Mg2Cd2S3Se (R3m)

Mg2Cd2S3Se was modelled from Mg2Zn2S3Se (R3m; itself made from ZnS by substitution) by replacing Zn by Cd.

How was it computed?
We optimised the atoms and lattice with plane-wave r2SCAN in VASP, keeping the symmetry. We then ran the hybrid HSE06 (VASP) on the result. For comparison we relaxed it with PBEsol (VASP).

Computing times, on virtual CPUs of a shared Intel Xeon server
Method | k-points | One run
r2SCAN (VASP) | 7×7×7 | 4.6 min on 2 CPUs
PBEsol (VASP) | 7×7×7 | 2.3 min on 1 CPU
HSE06 (VASP) | 4×4×4 | 2.7 min on 16 CPUs
One run is the wall time to compute the 8-atom cell from scratch, at fixed geometry with those k-points, plus any analysis of its bands, orbitals and charges, which differs between methods. Semilocal runs correct the energies, forces and stresses of HSE06 (VASP) for a coarse k-mesh, and a single run's time leaves them out.

The formation energy's elemental references include the S8 molecule. Optical values are for the mean permittivity over polarisations, from direct transitions, broadened by 0.1 eV or more, and lack excitons, local fields and phonons. They have a k-mesh of their own (10×10×10), which can leave them a few per cent off. For HSE06 they come from the transitions of r2SCAN, all moved by the difference between the direct gaps, which can jump by a few tenths of an eV where that gap changes its k-point or its bands. The onset of absorption is not the band gap. In tests on known crystals, it was typically 23% too low in PBEsol and 8% too low in r2SCAN, but 9% too high with the hybrid HSE06. In tests on transparent crystals, the index at 589 nm was typically 11% too high in PBEsol and 6% too high in r2SCAN, and 3 or 4% off with the hybrid HSE06. The HSE06 k-mesh is coarse, which can put its gap about 0.05 eV off.

Where are the atoms?
The crystal is trigonal (R3m). Its primitive cell in POSCAR format:
Mg2Cd2S3Se
1.0
2.0651 3.5769 0
-2.0651 3.5769 0
0 -2.3846 13.4659
Mg S Cd Se
2 3 2 1
Direct
0.2463 0.2463 0.7389
0.5009 0.5009 0.5027
0.1857 0.1857 0.5572
0.4405 0.4405 0.3216
0.689 0.689 0.0671
0.0006 0.0006 0.0017
0.752 0.752 0.256
0.9349 0.9349 0.8048

What is known of its stability?
At 0 K, PBEsol finds no imaginary vibration at the zone centre.

What does the calculation predict?
Band gap (eV): r2SCAN gives 2.18, HSE06 gives 2.73, PBEsol gives 1.60
Formation energy (eV/atom): r2SCAN gives −1.181, PBEsol gives −0.970
Volume per atom (Å³): r2SCAN gives 24.87, PBEsol gives 24.51
Onset of strong absorption (10 per μm), in eV: r2SCAN gives 3.68, HSE06 gives 4.11, PBEsol gives 3.17
Reflectance at 589 nm (%): r2SCAN gives 17.1, HSE06 gives 14.7, PBEsol gives 19.5
Refractive index at 589 nm: r2SCAN gives 2.41, HSE06 gives 2.25, PBEsol gives 2.56

In r2SCAN the gap is direct; the valence edge is mainly S p; the conduction edge is mainly Cd s and S s. The hybrid DSH in the program VASP has no result, as it needs a permittivity, and no sound one was reached.